Ti3Si4C7 (R3m)

The starting structure is that of SiC (R3m), with 3/7 of the Si replaced by Ti in one ordered arrangement.

Method
r2SCAN: meta-GGA DFT (our DFT code), gave the structure
HSE06: hybrid DFT (our DFT code), relaxed for itself
PBEsol: plane-wave DFT (our DFT code), relaxed for itself

Computing times, on virtual CPUs of a shared AMD EPYC server
Method | k-points | One run
r2SCAN (our DFT code) | 11×11×11 | 2.2 min on 2 CPUs
r2SCAN (VASP) | 11×11×11 | not given
PBEsol (our DFT code) | 11×11×11 | 2.6 min on 1 CPU
r2SCAN+SOC (our DFT code) | 11×11×11 | 2.5 min on 4 CPUs
HLE17 (VASP) | 11×11×11 | not given
RS-DDH+SOC (our DFT code) | 6×6×6 | 2.2 min on 16 CPUs
HSE06 (our DFT code) | 10×10×10 | 74 s on 16 CPUs
One run is the wall time to compute the 14-atom cell from scratch, at fixed geometry with those k-points, plus any analysis of its bands, orbitals and charges, which differs between methods. One run of RS-DDH+SOC (our DFT code) leaves out the run for its permittivity.

The formation energy's elemental references include diamond-cubic C.

Properties
Property | r2SCAN | HSE06 | PBEsol
Band gap (eV) | 1.06 | 1.51 | 0.83
Formation energy (eV/atom) | −0.273 | −0.214 | −0.138
Volume per atom (Å³) | 11.49 | 11.40 | 11.38
Harmonic-mean electron mass (m_e) | n/a | 0.776 | n/a
Harmonic-mean hole mass (m_e) | 0.75 | 0.72 | 0.78

In r2SCAN the gap is indirect; the valence edge is mainly C p; the conduction edge is mainly Ti d.

Stability
At 0 K, the machine-learned potential SevenNet-0 finds no imaginary vibration in a supercell of 56 atoms.

Structure
The crystal is trigonal (R3m). Its primitive cell in extended XYZ format, in Å:
14
Lattice="1.5824 2.7408 0 -1.5824 2.7408 0 0 -1.8272 18.5445" pbc="T T T"
C 0 0 8.671
C 0 0 13.663
C 0 1.827 3.307
C 0 1.827 11.166
C 0 3.654 0.831
C 0 3.654 6.176
C 0 3.654 16.504
Si 0 0 10.573
Si 0 1.827 13.085
Si 0 3.654 2.728
Si 0 3.654 8.059
Ti 0 0 15.748
Ti 0 1.827 5.382
Ti 0 0 0.011

Ti has 4 C at 1.98 to 2.09 Å; Si has 4 C at 1.88 to 1.93 Å.